Relaxed structures: NiSi

Biaxial strain was applied to NiSi in the (010) plane. Positive strain is tensile. The atoms and the rest of the lattice relaxed, so that the only stress is the imposed one.

NiSi (Pmmn), +1.2% biaxial strain in the (010) plane, relaxed in PBEsol (VASP):
{"group": "Pmmn", "origin": 2, "cell": {"a": 2.98, "b": 3.229, "c": 4.734}, "sites": [["Ni", "2a", 0.25, 0.25, 0.3423], ["Si", "2a", 0.25, 0.25, 0.8423]]}

NiSi (Pmmn), +2.4% biaxial strain in the (010) plane, relaxed in PBEsol (VASP):
{"group": "Pmmn", "origin": 2, "cell": {"a": 3.016, "b": 3.179, "c": 4.79}, "sites": [["Ni", "2a", 0.25, 0.25, 0.3414], ["Si", "2a", 0.25, 0.25, 0.8421]]}

NiSi (Pmmn), +3.6% biaxial strain in the (010) plane, relaxed in PBEsol (VASP):
{"group": "Pmmn", "origin": 2, "cell": {"a": 3.051, "b": 3.111, "c": 4.846}, "sites": [["Ni", "2a", 0.25, 0.25, 0.3403], ["Si", "2a", 0.25, 0.25, 0.8416]]}

NiSi (Pmmn), +3.6% biaxial strain in the (010) plane, other dimensions held, relaxed in PBEsol (VASP):
{"group": "Pmmn", "origin": 2, "cell": {"a": 3.051, "b": 3.281, "c": 4.846}, "sites": [["Ni", "2a", 0.25, 0.25, 0.3386], ["Si", "2a", 0.25, 0.25, 0.84]]}
